Relaxed structures: BaSb

In BaSb, every Sb atom was replaced by As or Bi. Each began in the structure of BaSb, and the atoms and the lattice relaxed within its symmetry.

BaBi (P-62m), relaxed in PBEsol:
{"group": "P-62m", "cell": {"a": 9.383, "c": 6.909}, "sites": [["Ba", "3f", 0, 0.3206, 0], ["Ba", "3g", 0, 0.6539, 0.5], ["Bi", "2e", 0, 0, 0.2797], ["Bi", "4h", "1/3", "2/3", 0.2251]]}

BaAs (P-62m), held on the lattice of BaSb, relaxed in r2SCAN:
{"group": "P-62m", "cell": {"a": 9.32, "c": 6.976}, "sites": [["As", "2e", 0, 0, 0.3162], ["As", "4h", "1/3", "2/3", 0.1869], ["Ba", "3f", 0, 0.3189, 0], ["Ba", "3g", 0, 0.6555, 0.5]]}

BaAs (P-62m), held on the lattice of BaSb, relaxed in PBEsol:
{"group": "P-62m", "cell": {"a": 9.211, "c": 6.791}, "sites": [["As", "2e", 0, 0, 0.3125], ["As", "4h", "1/3", "2/3", 0.1904], ["Ba", "3f", 0, 0.3176, 0], ["Ba", "3g", 0, 0.654, 0.5]]}
